Relaxed structures: BaSrTiSnO6

In BaSrTiSnO6, every Ba atom was replaced by Ca or Pb. Each began in the structure of BaSrTiSnO6, and the atoms and the lattice relaxed within its symmetry.

SrPbTiSnO6 (Pmmm), held on the lattice of BaSrTiSnO6, relaxed in PBEsol (Quantum ESPRESSO):
{"group": "Pmmm", "cell": {"a": 4.026, "b": 5.661, "c": 5.684}, "sites": [["O", "1b", 0.5, 0, 0], ["O", "1h", 0.5, 0.5, 0.5], ["O", "4u", 0, 0.2534, 0.2595], ["Pb", "1f", 0.5, 0.5, 0], ["Sn", "1a", 0, 0, 0], ["Sr", "1d", 0.5, 0, 0.5], ["Ti", "1g", 0, 0.5, 0.5]]}
